Relaxed structures: Sc3BSn

The amount of C in Sc3BSn was varied, by putting it in place of one B atom in cells of 40 and 20 atoms. In each cell the atoms and the lattice relaxed.

Sc3BSn (Pm-3m), relaxed in r2SCAN (our DFT code):
{"group": "Pm-3m", "cell": {"a": 4.647}, "sites": [["B", "1b", 0.5, 0.5, 0.5], ["Sc", "3c", 0, 0.5, 0.5], ["Sn", "1a", 0, 0, 0]]}

Sc3BSn (Pm-3m), relaxed in vdW-DF2 (VASP):
{"group": "Pm-3m", "cell": {"a": 4.711}, "sites": [["B", "1b", 0.5, 0.5, 0.5], ["Sc", "3c", 0, 0.5, 0.5], ["Sn", "1a", 0, 0, 0]]}

Sc3BSn (Pm-3m), relaxed in WC (GPAW):
{"group": "Pm-3m", "cell": {"a": 4.602}, "sites": [["B", "1b", 0.5, 0.5, 0.5], ["Sc", "3c", 0, 0.5, 0.5], ["Sn", "1a", 0, 0, 0]]}

Sc3BSn (Pm-3m), relaxed in r2SCAN+rVV10 (our DFT code):
{"group": "Pm-3m", "cell": {"a": 4.634}, "sites": [["B", "1b", 0.5, 0.5, 0.5], ["Sc", "3c", 0, 0.5, 0.5], ["Sn", "1a", 0, 0, 0]]}

C substituting for B in Sc3BSn (Pm-3m), 12.5% C, relaxed in r2SCAN (our DFT code):
{"group": "Pm-3m", "cell": {"a": 9.266}, "sites": [["B", "1b", 0.5, 0.5, 0.5], ["B", "3c", 0, 0.5, 0.5], ["B", "3d", 0, 0, 0.5], ["C", "1a", 0, 0, 0], ["Sc", "6e", 0, 0, 0.2469], ["Sc", "6f", 0.2497, 0.5, 0.5], ["Sc", "12h", 0, 0.2497, 0.5], ["Sn", "8g", 0.2494, 0.2494, 0.2494]]}

C substituting for B in Sc3BSn (Pm-3m), 12.5% C, relaxed in PBEsol (our DFT code):
{"group": "Pm-3m", "cell": {"a": 9.178}, "sites": [["B", "1b", 0.5, 0.5, 0.5], ["B", "3c", 0, 0.5, 0.5], ["B", "3d", 0, 0, 0.5], ["C", "1a", 0, 0, 0], ["Sc", "6e", 0, 0, 0.2466], ["Sc", "6f", 0.2497, 0.5, 0.5], ["Sc", "12h", 0, 0.2497, 0.5], ["Sn", "8g", 0.2496, 0.2496, 0.2496]]}

C substituting for B in Sc3BSn (Pm-3m), 12.5% C, relaxed in vdW-DF2 (VASP):
{"group": "Pm-3m", "cell": {"a": 9.398}, "sites": [["B", "1b", 0.5, 0.5, 0.5], ["B", "3c", 0, 0.5, 0.5], ["B", "3d", 0, 0, 0.5], ["C", "1a", 0, 0, 0], ["Sc", "6e", 0, 0, 0.2472], ["Sc", "6f", 0.2497, 0.5, 0.5], ["Sc", "12h", 0, 0.2497, 0.5], ["Sn", "8g", 0.2494, 0.2494, 0.2494]]}

C substituting for B in Sc3BSn (Pm-3m), 12.5% C, relaxed in r2SCAN+rVV10 (our DFT code):
{"group": "Pm-3m", "cell": {"a": 9.241}, "sites": [["B", "1b", 0.5, 0.5, 0.5], ["B", "3c", 0, 0.5, 0.5], ["B", "3d", 0, 0, 0.5], ["C", "1a", 0, 0, 0], ["Sc", "6e", 0, 0, 0.2469], ["Sc", "6f", 0.2497, 0.5, 0.5], ["Sc", "12h", 0, 0.2497, 0.5], ["Sn", "8g", 0.2494, 0.2494, 0.2494]]}

C substituting for B in Sc3BSn (Pm-3m), 25% C, relaxed in r2SCAN (our DFT code):
{"group": "Im-3m", "cell": {"a": 9.231}, "sites": [["B", "6b", 0, 0, 0.5], ["C", "2a", 0, 0, 0], ["Sc", "12d", 0, 0.25, 0.5], ["Sc", "12e", 0, 0, 0.2472], ["Sn", "8c", 0.25, 0.25, 0.25]]}

C substituting for B in Sc3BSn (Pm-3m), 25% C, relaxed in PBEsol (our DFT code):
{"group": "Im-3m", "cell": {"a": 9.144}, "sites": [["B", "6b", 0, 0, 0.5], ["C", "2a", 0, 0, 0], ["Sc", "12d", 0, 0.25, 0.5], ["Sc", "12e", 0, 0, 0.2469], ["Sn", "8c", 0.25, 0.25, 0.25]]}

C substituting for B in Sc3BSn (Pm-3m), 25% C, relaxed in vdW-DF2 (VASP):
{"group": "Im-3m", "cell": {"a": 9.366}, "sites": [["B", "6b", 0, 0, 0.5], ["C", "2a", 0, 0, 0], ["Sc", "12d", 0, 0.25, 0.5], ["Sc", "12e", 0, 0, 0.2475], ["Sn", "8c", 0.25, 0.25, 0.25]]}

C substituting for B in Sc3BSn (Pm-3m), 25% C, relaxed in WC (GPAW):
{"group": "Im-3m", "cell": {"a": 9.144}, "sites": [["B", "6b", 0, 0, 0.5], ["C", "2a", 0, 0, 0], ["Sc", "12d", 0, 0.25, 0.5], ["Sc", "12e", 0, 0, 0.2469], ["Sn", "8c", 0.25, 0.25, 0.25]]}

C substituting for B in Sc3BSn (Pm-3m), 25% C, relaxed in r2SCAN+rVV10 (our DFT code):
{"group": "Im-3m", "cell": {"a": 9.206}, "sites": [["B", "6b", 0, 0, 0.5], ["C", "2a", 0, 0, 0], ["Sc", "12d", 0, 0.25, 0.5], ["Sc", "12e", 0, 0, 0.2472], ["Sn", "8c", 0.25, 0.25, 0.25]]}
